Nd6Ni16Al7 (Fm-3m)

The starting structure is that of Tm6Cu16Al7 (Fm-3m), with Tm replaced by Nd, and Cu replaced by Ni.

VASP relaxed the atoms and the lattice in PBE, with PBE PAW potentials (Al, Ni_pv, Nd_3), a 520 eV cutoff, Gaussian smearing of 0.1 eV and 4×4×4 k-points along the computed cell's own vectors. The spins are collinear and spin–orbit coupling is left out, so no moment has an orbital part. An atom's moment is the part within a sphere round it, so the atoms' moments needn't add up to the cell's.

Computing times, on virtual CPUs of a shared Intel Xeon server
Method | k-points | Work | Runs | Total CPU time
PBE (VASP) | 4×4×4 | 1 cell of 29 atoms, relaxed | 2 | 1.8 h
A total includes any relaxation, mostly from another method's geometry, and further runs for band edges, spin states, other properties or references, whose cells and meshes can differ.

The 4f electrons of Nd are frozen in the core, as in Nd³⁺, so no computed moment includes theirs. By Hund's rules the free ion has 3.27 μB, from spin and orbit together, and a crystal's field can lower that. The PBE formation energy is against the pure elements, each relaxed by the same method, and has no fitted corrections. In a test on known compounds, such values lay typically 0.05 eV per atom from measured enthalpies, and over 0.18 in one case of ten. It doesn't show whether the crystal is stable against other compounds.

Property | Method and value
Net spin moment of the 29-atom cell, without the 4f electrons of Nd | PBE gives 1.01 μB
Formation energy | PBE gives −0.471 eV/atom
Volume | PBE gives 15.77 Å³ per atom

In PBE the state given has no atom with a moment of 0.1 μB or more, and no gap or one of under 0.1 eV. Its spins started with sizes of 1.5 μB on Ni. The crystal was relaxed from a start with parallel spins. No antiparallel start was tried, and one might keep its moments. The relaxation kept the symmetry of the atoms and their starting spins. Any distortions of under 0.02 Å were then averaged out.

The crystal is cubic, Fm-3m (No. 225), with a = 12.230 Å. These and the sites are of the conventional cell, and the computed one has 29 atoms.

Element | Site | Position | Spin moment in PBE, without the 4f electrons of Nd (μB)
Al | 24d | 0, 1/4, 1/4 | 0.00
Al | 4b | 0, 0, 1/2 | 0.00
Ni | 32f | 0.1753, 0.1753, 0.1753 | 0.01
Ni | 32f | 0.1265, 0.1265, 0.3735 | 0.02
Nd | 24e | 0, 0, 0.2173 | 0.04